Relaxed structures: MgCdZn2S4

In MgCdZn2S4, a fraction x of the S atoms was replaced by Te. Every composition used one cell of 8 atoms with 4 of these sites, and the atoms and the lattice relaxed.

MgCdZn2S4 (P-42m), relaxed in WC (GPAW):
{"group": "P-42m", "cell": {"a": 5.509, "c": 5.614}, "sites": [["Cd", "1d", 0.5, 0.5, 0], ["Mg", "1a", 0, 0, 0], ["S", "4n", 0.2448, 0.2448, 0.7299], ["Zn", "2f", 0, 0.5, 0.5]]}

MgCdZn2S4 (P-42m), relaxed in r2SCAN+D3(BJ) (our DFT code):
{"group": "P-42m", "cell": {"a": 5.519, "c": 5.611}, "sites": [["Cd", "1d", 0.5, 0.5, 0], ["Mg", "1a", 0, 0, 0], ["S", "4n", 0.2435, 0.2435, 0.7306], ["Zn", "2f", 0, 0.5, 0.5]]}

MgCdZn2S4 (P-42m), relaxed in LDA (CP2K):
{"group": "P-42m", "cell": {"a": 5.471, "c": 5.597}, "sites": [["Cd", "1d", 0.5, 0.5, 0], ["Mg", "1a", 0, 0, 0], ["S", "4n", 0.2452, 0.2452, 0.7274], ["Zn", "2f", 0, 0.5, 0.5]]}

MgCdZn2TeS3 (Cm), relaxed in PBEsol (our DFT code):
{"group": "Cm", "cell": {"a": 7.999, "b": 8.098, "c": 5.791, "beta": 90.06}, "sites": [["Cd", "2a", 0.0137, 0.5, 0.9875], ["Mg", "2a", 0.4782, 0.5, 0.978], ["S", "2a", 0.2555, 0.5, 0.2758], ["S", "4b", 0.0022, 0.2464, 0.7325], ["Te", "2a", 0.2427, 0, 0.267], ["Zn", "4b", 0.2527, 0.2642, 0.5133]]}

MgCdZn2TeS3 (Cm), relaxed in LDA (CP2K):
{"group": "Cm", "cell": {"a": 7.936, "b": 8.046, "c": 5.773, "beta": 90.1}, "sites": [["Cd", "2a", 0.0133, 0.5, 0.9863], ["Mg", "2a", 0.4804, 0.5, 0.98], ["S", "2a", 0.2545, 0.5, 0.2777], ["S", "4b", 0.0019, 0.2466, 0.7299], ["Te", "2a", 0.2441, 0, 0.2695], ["Zn", "4b", 0.252, 0.2651, 0.5133]]}

MgCdZn2Te2S2 (P2), relaxed in PBEsol (our DFT code):
{"group": "P2", "cell": {"a": 5.888, "b": 5.826, "c": 5.986, "beta": 90.4}, "sites": [["Cd", "1c", 0.5, 0.5283, 0], ["Mg", "1a", 0, 0.9503, 0], ["S", "2e", 0.2494, 0.7564, 0.7256], ["Te", "2e", 0.2407, 0.2482, 0.2631], ["Zn", "1b", 0, 0.5349, 0.5], ["Zn", "1d", 0.5, 0.9773, 0.5]]}

MgCdZn2Te2S2 (P2), relaxed in WC (GPAW):
{"group": "P2", "cell": {"a": 5.884, "b": 5.816, "c": 5.985, "beta": 90.45}, "sites": [["Cd", "1c", 0.5, 0.5279, 0], ["Mg", "1a", 0, 0.9492, 0], ["S", "2e", 0.2498, 0.7565, 0.7254], ["Te", "2e", 0.2406, 0.2485, 0.2628], ["Zn", "1b", 0, 0.5343, 0.5], ["Zn", "1d", 0.5, 0.9785, 0.5]]}

MgCdZn2Te2S2 (P2), relaxed in r2SCAN+D3(BJ) (our DFT code):
{"group": "P2", "cell": {"a": 5.905, "b": 5.83, "c": 5.991, "beta": 90.14}, "sites": [["Cd", "1c", 0.5, 0.5309, 0], ["Mg", "1a", 0, 0.9528, 0], ["S", "2e", 0.2467, 0.7569, 0.7264], ["Te", "2e", 0.2418, 0.2466, 0.2624], ["Zn", "1b", 0, 0.5331, 0.5], ["Zn", "1d", 0.5, 0.9762, 0.5]]}

MgCdZn2Te2S2 (P2), relaxed in LDA (CP2K):
{"group": "P2", "cell": {"a": 5.848, "b": 5.792, "c": 5.965, "beta": 90.27}, "sites": [["Cd", "1c", 0.5, 0.5276, 0], ["Mg", "1a", 0, 0.9591, 0], ["S", "2e", 0.2488, 0.755, 0.7244], ["Te", "2e", 0.2434, 0.248, 0.267], ["Zn", "1b", 0, 0.5354, 0.5], ["Zn", "1d", 0.5, 0.9717, 0.5]]}

MgCdZn2Te3S (Cm), relaxed in PBEsol (our DFT code):
{"group": "Cm", "cell": {"a": 8.612, "b": 8.491, "c": 6.15, "beta": 90.55}, "sites": [["Cd", "2a", 0.0128, 0.5, 0.0093], ["Mg", "2a", 0.4744, 0.5, 0.0264], ["S", "2a", 0.2488, 0.5, 0.2724], ["Te", "2a", 0.248, 0, 0.2608], ["Te", "4b", 0.0046, 0.2433, 0.73], ["Zn", "4b", 0.2534, 0.2647, 0.4856]]}

MgCdZn2Te3S (Cm), relaxed in LDA (CP2K):
{"group": "Cm", "cell": {"a": 8.555, "b": 8.444, "c": 6.122, "beta": 90.33}, "sites": [["Cd", "2a", 0.0128, 0.5, 0.0097], ["Mg", "2a", 0.4797, 0.5, 0.0247], ["S", "2a", 0.2494, 0.5, 0.2727], ["Te", "2a", 0.2491, 0, 0.2653], ["Te", "4b", 0.0027, 0.2444, 0.7285], ["Zn", "4b", 0.2518, 0.2666, 0.4853]]}

MgCdZn2Te4 (P-42m), relaxed in WC (GPAW):
{"group": "P-42m", "cell": {"a": 6.22, "c": 6.329}, "sites": [["Cd", "1d", 0.5, 0.5, 0], ["Mg", "1a", 0, 0, 0], ["Te", "4n", 0.2485, 0.2485, 0.7314], ["Zn", "2f", 0, 0.5, 0.5]]}

MgCdZn2Te4 (P-42m), relaxed in LDA (CP2K):
{"group": "P-42m", "cell": {"a": 6.192, "c": 6.301}, "sites": [["Cd", "1d", 0.5, 0.5, 0], ["Mg", "1a", 0, 0, 0], ["Te", "4n", 0.2484, 0.2484, 0.7306], ["Zn", "2f", 0, 0.5, 0.5]]}
